Tetragonal Ag2AlTlS4 from first principles

Ag2AlTlS4 was derived from AgInS2 (I-42d) by replacing 50% of the In by Tl in an ordered pattern, then replacing In by Al.

How was it computed?
VASP relaxed the cell in r2SCAN, with PBE PAW potentials (Al, S, Ag, Tl_d), a 450 eV cutoff, Gaussian smearing of 0.1 eV. That geometry also served for the hybrid HSE06 (VASP). A copy was also relaxed with PBEsol (VASP).

Computing times, on virtual CPUs of a shared Intel Xeon server
Method | k-points | One run
r2SCAN (VASP) | 8×8×8 | 3.3 min on 4 CPUs
PBEsol (VASP) | 8×8×8 | 3.5 min on 1 CPU
OFR2 (VASP) | 8×8×8 | 2.1 min on 2 CPUs
HSE06 (VASP) | 5×5×5 | 30 min on 16 CPUs
One run is the wall time to compute the 8-atom cell from scratch, at fixed geometry with those k-points, plus any analysis of its bands, orbitals and charges, which differs between methods.

Spin-orbit coupling is left out of the properties listed below, though the crystal holds Tl. The formation energy's elemental references include the S8 molecule.

Where are the atoms?
The crystal is tetragonal (I-4). Its primitive cell in POSCAR format:
Ag2AlTlS4
1.0
-2.9145 2.9145 5.4964
2.9145 -2.9145 5.4964
2.9145 2.9145 -5.4964
S Ag Tl Al
4 2 1 1
Direct
0.6148 0.6124 0.4558
0.3876 0.8435 0.0024
0.1565 0.159 0.5442
0.841 0.3852 0.9976
0.75 0.25 0.5
0 0 0
0.25 0.75 0.5
0.5 0.5 0

Al has 4 S at 2.26 Å; Tl has 4 S at 2.56 Å; Ag has 4 S at 2.54 to 2.57 Å.

What does the calculation predict?
Property | Method and value
Band gap (eV) | r2SCAN gives 0.87, HSE06 gives 1.57, PBEsol gives 0.44
Formation energy (eV/atom) | r2SCAN gives −0.569, PBEsol gives −0.448
Volume per atom (Å³) | r2SCAN gives 23.34, PBEsol gives 22.71
Harmonic-mean electron mass (m_e) | r2SCAN gives 0.167, PBEsol gives 0.096

In r2SCAN the gap is direct; the valence edge is mainly S p and Ag d; the conduction edge is mainly S s, S p and Tl s.

What is known of its stability?
At 0 K, the machine-learned potential PET-OMat-S finds no imaginary vibration in a supercell of 64 atoms.